Relaxed structures: Ag3Al5

In Ag3Al5, every Ag atom was replaced by Cu, Pd or Au. Each began in the structure of Ag3Al5, and the atoms and the lattice relaxed within its symmetry.

Ag3Al5 (Pmmm), relaxed in MS-PBEl (VASP):
{"group": "Pmmm", "cell": {"a": 3.991, "b": 4.068, "c": 8.186}, "sites": [["Ag", "1f", 0.5, 0.5, 0], ["Ag", "2s", 0.5, 0, 0.2534], ["Al", "1a", 0, 0, 0], ["Al", "1c", 0, 0, 0.5], ["Al", "1h", 0.5, 0.5, 0.5], ["Al", "2r", 0, 0.5, 0.2479]]}

Cu3Al5 (Pmmm), relaxed in r2SCAN (our DFT code):
{"group": "Pmmm", "cell": {"a": 3.722, "b": 3.877, "c": 7.736}, "sites": [["Al", "1a", 0, 0, 0], ["Al", "1c", 0, 0, 0.5], ["Al", "1h", 0.5, 0.5, 0.5], ["Al", "2r", 0, 0.5, 0.2401], ["Cu", "1f", 0.5, 0.5, 0], ["Cu", "2s", 0.5, 0, 0.2475]]}

Cu3Al5 (Pmmm), relaxed in PBEsol (our DFT code):
{"group": "Pmmm", "cell": {"a": 3.719, "b": 3.879, "c": 7.736}, "sites": [["Al", "1a", 0, 0, 0], ["Al", "1c", 0, 0, 0.5], ["Al", "1h", 0.5, 0.5, 0.5], ["Al", "2r", 0, 0.5, 0.2395], ["Cu", "1f", 0.5, 0.5, 0], ["Cu", "2s", 0.5, 0, 0.2461]]}

Cu3Al5 (Pmmm), relaxed in MS-PBEl (VASP):
{"group": "Pmmm", "cell": {"a": 3.711, "b": 3.918, "c": 7.783}, "sites": [["Al", "1a", 0, 0, 0], ["Al", "1c", 0, 0, 0.5], ["Al", "1h", 0.5, 0.5, 0.5], ["Al", "2r", 0, 0.5, 0.2391], ["Cu", "1f", 0.5, 0.5, 0], ["Cu", "2s", 0.5, 0, 0.246]]}

Pd3Al5 (Pmmm), relaxed in PBEsol (our DFT code):
{"group": "Pmmm", "cell": {"a": 3.64, "b": 3.969, "c": 8.023}, "sites": [["Al", "1a", 0, 0, 0], ["Al", "1c", 0, 0, 0.5], ["Al", "1h", 0.5, 0.5, 0.5], ["Al", "2r", 0, 0.5, 0.2399], ["Pd", "1f", 0.5, 0.5, 0], ["Pd", "2s", 0.5, 0, 0.268]]}

Pd3Al5 (Pmmm), relaxed in MS-PBEl (VASP):
{"group": "Pmmm", "cell": {"a": 3.564, "b": 4.039, "c": 8.162}, "sites": [["Al", "1a", 0, 0, 0], ["Al", "1c", 0, 0, 0.5], ["Al", "1h", 0.5, 0.5, 0.5], ["Al", "2r", 0, 0.5, 0.238], ["Pd", "1f", 0.5, 0.5, 0], ["Pd", "2s", 0.5, 0, 0.2688]]}

Au3Al5 (Pmmm), unstable to distortion according to a learned potential, relaxed in PBEsol (our DFT code):
{"group": "Pmmm", "cell": {"a": 3.888, "b": 4.058, "c": 8.182}, "sites": [["Al", "1a", 0, 0, 0], ["Al", "1c", 0, 0, 0.5], ["Al", "1h", 0.5, 0.5, 0.5], ["Al", "2r", 0, 0.5, 0.2442], ["Au", "1f", 0.5, 0.5, 0], ["Au", "2s", 0.5, 0, 0.27]]}

Au3Al5 (Pmmm), unstable to distortion according to a learned potential, relaxed in MS-PBEl (VASP):
{"group": "Pmmm", "cell": {"a": 3.87, "b": 4.078, "c": 8.216}, "sites": [["Al", "1a", 0, 0, 0], ["Al", "1c", 0, 0, 0.5], ["Al", "1h", 0.5, 0.5, 0.5], ["Al", "2r", 0, 0.5, 0.2429], ["Au", "1f", 0.5, 0.5, 0], ["Au", "2s", 0.5, 0, 0.2706]]}

Pd3Al5 (Pmmm), held on the lattice of Ag3Al5, relaxed in r2SCAN (our DFT code):
{"group": "Pmmm", "cell": {"a": 4.011, "b": 4.05, "c": 8.142}, "sites": [["Al", "1a", 0, 0, 0], ["Al", "1c", 0, 0, 0.5], ["Al", "1h", 0.5, 0.5, 0.5], ["Al", "2r", 0, 0.5, 0.2394], ["Pd", "1f", 0.5, 0.5, 0], ["Pd", "2s", 0.5, 0, 0.2778]]}

Pd3Al5 (Pmmm), held on the lattice of Ag3Al5, relaxed in PBEsol (our DFT code):
{"group": "Pmmm", "cell": {"a": 3.985, "b": 4.042, "c": 8.137}, "sites": [["Al", "1a", 0, 0, 0], ["Al", "1c", 0, 0, 0.5], ["Al", "1h", 0.5, 0.5, 0.5], ["Al", "2r", 0, 0.5, 0.2383], ["Pd", "1f", 0.5, 0.5, 0], ["Pd", "2s", 0.5, 0, 0.2753]]}

Pd3Al5 (Pmmm), held on the lattice of Ag3Al5, relaxed in MS-PBEl (VASP):
{"group": "Pmmm", "cell": {"a": 3.991, "b": 4.067, "c": 8.187}, "sites": [["Al", "1a", 0, 0, 0], ["Al", "1c", 0, 0, 0.5], ["Al", "1h", 0.5, 0.5, 0.5], ["Al", "2r", 0, 0.5, 0.2376], ["Pd", "1f", 0.5, 0.5, 0], ["Pd", "2s", 0.5, 0, 0.2767]]}
